Computed properties of ErNbC2 (R-3m)

This crystal was derived from YNbC2 (R-3m; itself made from HfC by substitution) by replacing Y by Er.

We optimised the atoms and lattice with plane-wave PBEsol in VASP, keeping the symmetry. We then ran r2SCAN (our DFT code) on the result. For comparison we relaxed it with the machine-learned potential PET-OMat-S.

Computing times, on virtual CPUs of a shared Intel Xeon (Granite Rapids) server
Method | k-points | One run
PBEsol (VASP) | 14×14×14 | not given
r2SCAN (our DFT code) | 14×14×14 | 3.4 min on 2 CPUs
PET-OMat-S | n/a | under 1 s on 1 CPU
One run is the wall time to compute the 4-atom cell from scratch, at fixed geometry with those k-points, plus any analysis of its bands, orbitals and charges, which differs between methods.

The density of states is a broadened average over interpolated bands, and can be 20% or more from the value at the Fermi level itself. The formation energy's elemental references include diamond-cubic C. PBEsol: The 4f electrons are frozen in the core as in Lu3+, so there are no 4f levels or moments; without U the 4f levels lie too near the Fermi level. r2SCAN: Without U the 4f levels lie too near the Fermi level. The Fermi velocity is from interpolated bands, which at times puts it 10 to 20% too low. The spins were started parallel, and another order may lie lower.

data_ErNbC2
_symmetry_space_group_name_H-M 'R-3m'
_symmetry_Int_Tables_number 166
_cell_length_a 3.24
_cell_length_b 3.24
_cell_length_c 16.444
_cell_angle_alpha 90
_cell_angle_beta 90
_cell_angle_gamma 120
loop_
_atom_site_label
_atom_site_fract_x
_atom_site_fract_y
_atom_site_fract_z
C1 0 0 0.2584
Er1 0 0 0.5
Nb1 0 0 0

At 0 K, PET-OMat-S finds a vibration that is very soft or unstable.

Property | Method and value
Formation energy (eV/atom) | PBEsol gives −0.473, PET-OMat-S gives −0.504
Spin moment per atom (μB) | PBEsol gives 0.69, r2SCAN gives 0.74
Volume per atom (Å³) | PBEsol gives 12.46, PET-OMat-S gives 13.07
Bulk modulus (GPa) | PET-OMat-S gives 202
Density of states at E_F (states/eV per atom) | PBEsol gives 1.76, r2SCAN gives 1.44
Mean Fermi velocity (10⁵ m/s) | PBEsol gives 1.0, r2SCAN gives 1.0

It has no band gap in PBEsol, and the states at the Fermi level are mainly Er f. LDA+U in our DFT code has no result, as it didn't converge within the allowed steps.